Relaxed structures: LaCoGe

In LaCoGe, a fraction x of the Co atoms was replaced by Ir. Every composition used one cell of 12 atoms with 4 of these sites, and the atoms and the lattice relaxed.

LaCoGe (P4/nmm), spin-polarized, relaxed in r2SCAN:
{"group": "P4/nmm", "origin": 2, "cell": {"a": 4.337, "c": 6.737}, "sites": [["Co", "2a", 0.25, 0.75, 0], ["Ge", "2c", 0.25, 0.25, 0.1801], ["La", "2c", 0.25, 0.25, 0.6956]]}

LaCoGe (P4/nmm), spin-polarized, relaxed in r2SCAN+rVV10:
{"group": "P4/nmm", "origin": 2, "cell": {"a": 4.31, "c": 6.699}, "sites": [["Co", "2a", 0.25, 0.75, 0], ["Ge", "2c", 0.25, 0.25, 0.18], ["La", "2c", 0.25, 0.25, 0.6929]]}

LaCoGe (P4/nmm), spin-polarized, relaxed in HSE06 (doubtful):
{"group": "P4/nmm", "origin": 2, "cell": {"a": 4.425, "c": 6.765}, "sites": [["Co", "2a", 0.25, 0.75, 0], ["Ge", "2c", 0.25, 0.25, 0.1949], ["La", "2c", 0.25, 0.25, 0.698]]}

La4Co3IrGe4 (I-42m), spin-polarized, relaxed in PBEsol:
{"group": "I-42m", "cell": {"a": 5.847, "c": 14.199}, "sites": [["Co", "2b", 0, 0, 0.5], ["Co", "4c", 0, 0.5, 0], ["Ge", "8i", 0.2401, 0.2401, 0.5904], ["Ir", "2a", 0, 0, 0], ["La", "8i", 0.2484, 0.2484, 0.8436]]}

La4Co3IrGe4 (I-42m), spin-polarized, relaxed in HSE06 (doubtful):
{"group": "I-42m", "cell": {"a": 6.209, "c": 13.718}, "sites": [["Co", "2b", 0, 0, 0.5], ["Co", "4c", 0, 0.5, 0], ["Ge", "8i", 0.2448, 0.2448, 0.5948], ["Ir", "2a", 0, 0, 0], ["La", "8i", 0.2467, 0.2467, 0.8468]]}

La2CoIrGe2 (P-4m2), spin-polarized, relaxed in r2SCAN:
{"group": "P-4m2", "cell": {"a": 4.279, "c": 7.107}, "sites": [["Co", "1b", 0.5, 0.5, 0], ["Ge", "2g", 0, 0.5, 0.8159], ["Ir", "1a", 0, 0, 0], ["La", "2g", 0, 0.5, 0.3079]]}

La2CoIrGe2 (P-4m2), spin-polarized, relaxed in PBEsol:
{"group": "P-4m2", "cell": {"a": 4.142, "c": 7.202}, "sites": [["Co", "1b", 0.5, 0.5, 0], ["Ge", "2g", 0, 0.5, 0.8113], ["Ir", "1a", 0, 0, 0], ["La", "2g", 0, 0.5, 0.3159]]}

La2CoIrGe2 (P-4m2), spin-polarized, relaxed in r2SCAN+rVV10:
{"group": "P-4m2", "cell": {"a": 4.258, "c": 7.049}, "sites": [["Co", "1b", 0.5, 0.5, 0], ["Ge", "2g", 0, 0.5, 0.8144], ["Ir", "1a", 0, 0, 0], ["La", "2g", 0, 0.5, 0.311]]}

La2CoIrGe2 (P-4m2), spin-polarized, relaxed in HSE06 (doubtful):
{"group": "P-4m2", "cell": {"a": 4.342, "c": 7.016}, "sites": [["Co", "1b", 0.5, 0.5, 0], ["Ge", "2g", 0, 0.5, 0.8139], ["Ir", "1a", 0, 0, 0], ["La", "2g", 0, 0.5, 0.3075]]}

La4CoIr3Ge4 (I-42m), spin-polarized, relaxed in PBEsol:
{"group": "I-42m", "cell": {"a": 5.894, "c": 14.486}, "sites": [["Co", "2b", 0, 0, 0.5], ["Ge", "8i", 0.2402, 0.2402, 0.4044], ["Ir", "2a", 0, 0, 0], ["Ir", "4c", 0, 0.5, 0], ["La", "8i", 0.247, 0.247, 0.1584]]}

La4CoIr3Ge4 (I-42m), spin-polarized, relaxed in HSE06:
{"group": "I-42m", "cell": {"a": 6.015, "c": 14.598}, "sites": [["Co", "2b", 0, 0, 0.5], ["Ge", "8i", 0.2413, 0.2413, 0.4063], ["Ir", "2a", 0, 0, 0], ["Ir", "4c", 0, 0.5, 0], ["La", "8i", 0.2462, 0.2462, 0.1535]]}
